Relaxed structures: Zn2STe

Biaxial strain was applied to Zn2STe in the (110) plane. Positive strain is tensile. Indices refer to the conventional cell of the ordered crystal (P-4m2). On the cubic axes of the simpler crystal in which S and Te aren't told apart, (110) is of the type {100}. The atoms and the rest of the lattice relaxed, so that the only stress is the imposed one.

Zn2STe (P-4m2), -0.75% biaxial strain in the (110) plane, relaxed in PBE (VASP):
{"group": "C222", "cell": {"a": 5.785, "b": 5.876, "c": 5.754}, "sites": [["S", "2c", 0, 0.5, 0.5], ["Te", "2a", 0, 0, 0], ["Zn", "4k", 0.25, 0.25, 0.7191]]}

Zn2STe (P-4m2), -1.5% biaxial strain in the (110) plane, relaxed in PBE (VASP):
{"group": "C222", "cell": {"a": 5.741, "b": 5.923, "c": 5.71}, "sites": [["S", "2c", 0, 0.5, 0.5], ["Te", "2a", 0, 0, 0], ["Zn", "4k", 0.25, 0.25, 0.7187]]}

Zn2STe (P-4m2), -2.25% biaxial strain in the (110) plane, relaxed in PBE (VASP):
{"group": "C222", "cell": {"a": 5.698, "b": 5.97, "c": 5.667}, "sites": [["S", "2c", 0, 0.5, 0.5], ["Te", "2a", 0, 0, 0], ["Zn", "4k", 0.25, 0.25, 0.7183]]}

Zn2STe (P-4m2), -2.25% biaxial strain in the (110) plane, other dimensions held, relaxed in PBE (VASP):
{"group": "C222", "cell": {"a": 5.698, "b": 5.829, "c": 5.667}, "sites": [["S", "2c", 0, 0.5, 0.5], ["Te", "2a", 0, 0, 0], ["Zn", "4k", 0.25, 0.25, 0.7179]]}
